Relaxed structures: Ta2W2Mo

In Ta2W2Mo, every Mo atom was replaced by Ti, Cu, Nb or Ru. Each began in the structure of Ta2W2Mo, and the atoms and the lattice relaxed within its symmetry.

Ta2W2Mo (C2/m), relaxed in r2SCAN (our DFT code):
{"group": "C2/m", "cell": {"a": 13.258, "b": 4.502, "c": 2.804, "beta": 98.64}, "sites": [["Mo", "2c", 0, 0, 0.5], ["Ta", "4i", 0.1005, 0.5, 0.8886], ["W", "4i", 0.2014, 0, 0.312]]}

Ta2W2Mo (C2/m), relaxed in PBEsol (our DFT code):
{"group": "C2/m", "cell": {"a": 13.164, "b": 4.49, "c": 2.781, "beta": 98.38}, "sites": [["Mo", "2c", 0, 0, 0.5], ["Ta", "4i", 0.1005, 0.5, 0.8904], ["W", "4i", 0.2011, 0, 0.31]]}

Ta2W2Mo (C2/m), relaxed in LDA (VASP):
{"group": "C2/m", "cell": {"a": 13.087, "b": 4.473, "c": 2.766, "beta": 98.3}, "sites": [["Mo", "2c", 0, 0, 0.5], ["Ta", "4i", 0.1005, 0.5, 0.891], ["W", "4i", 0.2011, 0, 0.309]]}

Ta2W2Mo (C2/m), relaxed in MS-B86bl (VASP):
{"group": "C2/m", "cell": {"a": 13.203, "b": 4.503, "c": 2.787, "beta": 98.38}, "sites": [["Mo", "2c", 0, 0, 0.5], ["Ta", "4i", 0.1006, 0.5, 0.8903], ["W", "4i", 0.2012, 0, 0.3101]]}

Ta2W2Mo (C2/m), relaxed in r2SCAN+SOC (our DFT code):
{"group": "C2/m", "cell": {"a": 13.265, "b": 4.502, "c": 2.803, "beta": 98.63}, "sites": [["Mo", "2c", 0, 0, 0.5], ["Ta", "4i", 0.1005, 0.5, 0.8877], ["W", "4i", 0.2014, 0, 0.3119]]}

Ta2W2Mo (C2/m), relaxed in HSE03+SOC (our DFT code):
{"group": "C2/m", "cell": {"a": 13.233, "b": 4.489, "c": 2.81, "beta": 98.65}, "sites": [["Mo", "2c", 0, 0, 0.5], ["Ta", "4i", 0.1003, 0.5, 0.8854], ["W", "4i", 0.2014, 0, 0.3124]]}

Ta2W2Mo (C2/m), relaxed in HSE06 (our DFT code):
{"group": "C2/m", "cell": {"a": 13.184, "b": 4.475, "c": 2.825, "beta": 98.78}, "sites": [["Mo", "2c", 0, 0, 0.5], ["Ta", "4i", 0.1002, 0.5, 0.8861], ["W", "4i", 0.2015, 0, 0.3131]]}

Ta2W2Mo (C2/m), relaxed in vdW-DF-C09 (SIESTA):
{"group": "C2/m", "cell": {"a": 13.192, "b": 4.502, "c": 2.788, "beta": 98.35}, "sites": [["Mo", "2c", 0, 0, 0.5], ["Ta", "4i", 0.1004, 0.5, 0.8902], ["W", "4i", 0.2011, 0, 0.3096]]}

Ta2W2Ti (C2/m), relaxed in PBEsol (our DFT code):
{"group": "C2/m", "cell": {"a": 13.221, "b": 4.513, "c": 2.783, "beta": 97.66}, "sites": [["Ta", "4i", 0.1017, 0.5, 0.9139], ["Ti", "2c", 0, 0, 0.5], ["W", "4i", 0.2011, 0, 0.3057]]}

Ta2W2Ti (C2/m), relaxed in r2SCAN+SOC (our DFT code):
{"group": "C2/m", "cell": {"a": 13.343, "b": 4.54, "c": 2.797, "beta": 97.43}, "sites": [["Ta", "4i", 0.102, 0.5, 0.917], ["Ti", "2c", 0, 0, 0.5], ["W", "4i", 0.2016, 0, 0.3081]]}

Ta2W2Ti (C2/m), relaxed in HSE03+SOC (our DFT code):
{"group": "C2/m", "cell": {"a": 13.386, "b": 4.532, "c": 2.794, "beta": 97.29}, "sites": [["Ta", "4i", 0.102, 0.5, 0.9213], ["Ti", "2c", 0, 0, 0.5], ["W", "4i", 0.2017, 0, 0.3099]]}

Ta2W2Ti (C2/m), relaxed in HSE06 (our DFT code):
{"group": "C2/m", "cell": {"a": 13.414, "b": 4.527, "c": 2.785, "beta": 97.47}, "sites": [["Ta", "4i", 0.1018, 0.5, 0.9241], ["Ti", "2c", 0, 0, 0.5], ["W", "4i", 0.2014, 0, 0.31]]}

Ta2W2Cu (C2/m), relaxed in PBEsol (our DFT code):
{"group": "C2/m", "cell": {"a": 13.359, "b": 4.412, "c": 2.699, "beta": 95.79}, "sites": [["Cu", "2c", 0, 0, 0.5], ["Ta", "4i", 0.1007, 0.5, 0.9035], ["W", "4i", 0.2023, 0, 0.3236]]}

Ta2W2Cu (C2/m), relaxed in r2SCAN+SOC (our DFT code):
{"group": "C2/m", "cell": {"a": 13.455, "b": 4.43, "c": 2.715, "beta": 95.87}, "sites": [["Cu", "2c", 0, 0, 0.5], ["Ta", "4i", 0.1008, 0.5, 0.9024], ["W", "4i", 0.2026, 0, 0.3245]]}

Ta2W2Cu (C2/m), relaxed in HSE03+SOC (our DFT code):
{"group": "C2/m", "cell": {"a": 13.567, "b": 4.423, "c": 2.713, "beta": 95.49}, "sites": [["Cu", "2c", 0, 0, 0.5], ["Ta", "4i", 0.1017, 0.5, 0.9025], ["W", "4i", 0.203, 0, 0.3276]]}

Ta2W2Cu (C2/m), relaxed in HSE06 (our DFT code):
{"group": "C2/m", "cell": {"a": 13.611, "b": 4.41, "c": 2.705, "beta": 95.24}, "sites": [["Cu", "2c", 0, 0, 0.5], ["Ta", "4i", 0.1017, 0.5, 0.9063], ["W", "4i", 0.2029, 0, 0.3293]]}

Ta2W2Nb (C2/m), relaxed in PBEsol (our DFT code):
{"group": "C2/m", "cell": {"a": 13.284, "b": 4.517, "c": 2.811, "beta": 98.15}, "sites": [["Nb", "2c", 0, 0, 0.5], ["Ta", "4i", 0.1026, 0.5, 0.8989], ["W", "4i", 0.2022, 0, 0.3088]]}

Ta2W2Nb (C2/m), relaxed in r2SCAN+SOC (our DFT code):
{"group": "C2/m", "cell": {"a": 13.354, "b": 4.561, "c": 2.822, "beta": 97.99}, "sites": [["Nb", "2c", 0, 0, 0.5], ["Ta", "4i", 0.1028, 0.5, 0.8988], ["W", "4i", 0.2024, 0, 0.3114]]}

Ta2W2Nb (C2/m), relaxed in HSE03+SOC (our DFT code):
{"group": "C2/m", "cell": {"a": 13.348, "b": 4.566, "c": 2.816, "beta": 97.93}, "sites": [["Nb", "2c", 0, 0, 0.5], ["Ta", "4i", 0.1026, 0.5, 0.8989], ["W", "4i", 0.2024, 0, 0.3131]]}

Ta2W2Nb (C2/m), relaxed in HSE06 (our DFT code):
{"group": "C2/m", "cell": {"a": 13.304, "b": 4.567, "c": 2.82, "beta": 98.0}, "sites": [["Nb", "2c", 0, 0, 0.5], ["Ta", "4i", 0.1025, 0.5, 0.8999], ["W", "4i", 0.2022, 0, 0.3135]]}

Ta2W2Ru (C2/m), relaxed in PBEsol (our DFT code):
{"group": "C2/m", "cell": {"a": 13.087, "b": 4.409, "c": 2.789, "beta": 98.16}, "sites": [["Ru", "2c", 0, 0, 0.5], ["Ta", "4i", 0.0991, 0.5, 0.8994], ["W", "4i", 0.202, 0, 0.3085]]}

Ta2W2Ru (C2/m), relaxed in LDA (VASP):
{"group": "C2/m", "cell": {"a": 13.023, "b": 4.388, "c": 2.774, "beta": 98.12}, "sites": [["Ru", "2c", 0, 0, 0.5], ["Ta", "4i", 0.099, 0.5, 0.9006], ["W", "4i", 0.202, 0, 0.308]]}

Ta2W2Ru (C2/m), relaxed in MS-B86bl (VASP):
{"group": "C2/m", "cell": {"a": 13.113, "b": 4.422, "c": 2.795, "beta": 98.17}, "sites": [["Ru", "2c", 0, 0, 0.5], ["Ta", "4i", 0.0992, 0.5, 0.8993], ["W", "4i", 0.202, 0, 0.3081]]}

Ta2W2Ru (C2/m), relaxed in r2SCAN+SOC (our DFT code):
{"group": "C2/m", "cell": {"a": 13.163, "b": 4.425, "c": 2.808, "beta": 98.27}, "sites": [["Ru", "2c", 0, 0, 0.5], ["Ta", "4i", 0.0992, 0.5, 0.8965], ["W", "4i", 0.202, 0, 0.3089]]}

Ta2W2Ru (C2/m), relaxed in HSE03+SOC (our DFT code):
{"group": "C2/m", "cell": {"a": 13.167, "b": 4.407, "c": 2.812, "beta": 98.23}, "sites": [["Ru", "2c", 0, 0, 0.5], ["Ta", "4i", 0.0989, 0.5, 0.8921], ["W", "4i", 0.2023, 0, 0.3101]]}

Ta2W2Ru (C2/m), relaxed in HSE06 (our DFT code):
{"group": "C2/m", "cell": {"a": 13.153, "b": 4.403, "c": 2.808, "beta": 98.16}, "sites": [["Ru", "2c", 0, 0, 0.5], ["Ta", "4i", 0.0987, 0.5, 0.8936], ["W", "4i", 0.2023, 0, 0.3103]]}

Ta2W2Ru (C2/m), relaxed in vdW-DF-C09 (SIESTA):
{"group": "C2/m", "cell": {"a": 13.115, "b": 4.423, "c": 2.795, "beta": 98.13}, "sites": [["Ru", "2c", 0, 0, 0.5], ["Ta", "4i", 0.0991, 0.5, 0.8993], ["W", "4i", 0.2019, 0, 0.3082]]}

Ta2W2Cu (C2/m), held on the lattice of Ta2W2Mo, relaxed in r2SCAN (our DFT code):
{"group": "C2/m", "cell": {"a": 13.258, "b": 4.502, "c": 2.804, "beta": 98.64}, "sites": [["Cu", "2c", 0, 0, 0.5], ["Ta", "4i", 0.1007, 0.5, 0.8895], ["W", "4i", 0.2029, 0, 0.3154]]}

Ta2W2Cu (C2/m), held on the lattice of Ta2W2Mo, relaxed in PBEsol (our DFT code):
{"group": "C2/m", "cell": {"a": 13.164, "b": 4.49, "c": 2.781, "beta": 98.38}, "sites": [["Cu", "2c", 0, 0, 0.5], ["Ta", "4i", 0.1008, 0.5, 0.8902], ["W", "4i", 0.2025, 0, 0.3143]]}

Ta2W2Cu (C2/m), held on the lattice of Ta2W2Mo, relaxed in r2SCAN+SOC (our DFT code):
{"group": "C2/m", "cell": {"a": 13.265, "b": 4.502, "c": 2.803, "beta": 98.63}, "sites": [["Cu", "2c", 0, 0, 0.5], ["Ta", "4i", 0.1008, 0.5, 0.8879], ["W", "4i", 0.2029, 0, 0.3158]]}

Ta2W2Cu (C2/m), held on the lattice of Ta2W2Mo, relaxed in HSE03+SOC (our DFT code):
{"group": "C2/m", "cell": {"a": 13.233, "b": 4.489, "c": 2.81, "beta": 98.66}, "sites": [["Cu", "2c", 0, 0, 0.5], ["Ta", "4i", 0.1013, 0.5, 0.8854], ["W", "4i", 0.2034, 0, 0.3167]]}

Ta2W2Cu (C2/m), held on the lattice of Ta2W2Mo, relaxed in HSE06 (our DFT code):
{"group": "C2/m", "cell": {"a": 13.187, "b": 4.476, "c": 2.823, "beta": 98.8}, "sites": [["Cu", "2c", 0, 0, 0.5], ["Ta", "4i", 0.1011, 0.5, 0.887], ["W", "4i", 0.2036, 0, 0.316]]}
